Relaxed structures: K2AuP

In K2AuP, every K atom was replaced by Li or Na. Each began in the structure of K2AuP, and the atoms and the lattice relaxed within its symmetry.

K2AuP (Cmcm), relaxed in PBE (VASP):
{"group": "Cmcm", "cell": {"a": 9.904, "b": 7.384, "c": 6.377}, "sites": [["Au", "4b", 0, 0.5, 0], ["K", "8g", 0.1736, 0.1456, 0.75], ["P", "4c", 0, 0.2544, 0.25]]}

Na2AuP (Cmcm), relaxed in PBE (VASP):
{"group": "Cmcm", "cell": {"a": 8.756, "b": 6.816, "c": 5.926}, "sites": [["Au", "4b", 0, 0.5, 0], ["Na", "8g", 0.1802, 0.1464, 0.75], ["P", "4c", 0, 0.221, 0.25]]}
